Crystal record: Na4Zn4SiCSe2 (I4mm)

This crystal was derived from Na2Zn2CSe (P4mm; itself made from NaZnAs by substitution) by replacing 50% of the C by Si in an ordered pattern.

PBEsol: plane-wave DFT (VASP), gave the structure
HSE06@PBE: hybrid DFT (GPAW), at the PBEsol geometry
MACE-MPA-0: machine-learned potential, relaxed for itself

Computing times, on virtual CPUs of a shared server
Method | k-points | One run
PBEsol (VASP) | 5×5×5 | not given
r2SCAN (GPAW) | 5×5×5 | 14 min on 2 CPUs
HSE06@PBE (GPAW) | 3×3×3 | 4 min on 4 CPUs
MACE-MPA-0 | n/a | under 1 s on 1 CPU
One run is the wall time to compute the 12-atom cell from scratch, at fixed geometry with those k-points, plus any analysis of its bands, orbitals and charges, which differs between methods.

The HSE06@PBE k-mesh misses a band edge, which was reached by a step of 0.20 eV along the PBEsol bands. The formation energy's elemental references include diamond-cubic C.

Property | PBEsol | HSE06@PBE | MACE-MPA-0
Band gap (eV) | 0.87 | 1.51 | n/a
Formation energy (eV/atom) | −0.179 | n/a | −0.181
Volume per atom (Å³) | 19.32 | n/a | 20.57
Harmonic-mean electron mass (m_e) | 1.037 | n/a | n/a

In PBEsol the gap is indirect; the valence edge is mainly Se p and C p; the conduction edge is mainly Se p and Zn p.

At 0 K, MACE-MPA-0 finds almost no stiffness against one strain. Its PBEsol energy of mixing from Na2Zn2CSe and Na2Zn2SiSe in the P4mm structure is −8 meV/atom.

The crystal is tetragonal (I4mm). Its primitive cell in POSCAR format:
Na4Zn4SiCSe2
1.0
0 0 -5.6829
-5.6829 0 0
2.8414 7.1774 2.8414
Si C Na Zn Se
1 1 4 4 2
Direct
0.399 0.899 0.798
0.9351 0.4351 0.8702
0.3229 0.3229 0.6458
0.8229 0.8229 0.6458
0.1727 0.6727 0.3454
0.6629 0.1629 0.3259
0.7486 0.7225 0.9711
0.2225 0.2486 0.9711
0.2225 0.7225 0.9711
0.7486 0.2486 0.9711
0.1212 0.1212 0.2424
0.6212 0.6212 0.2424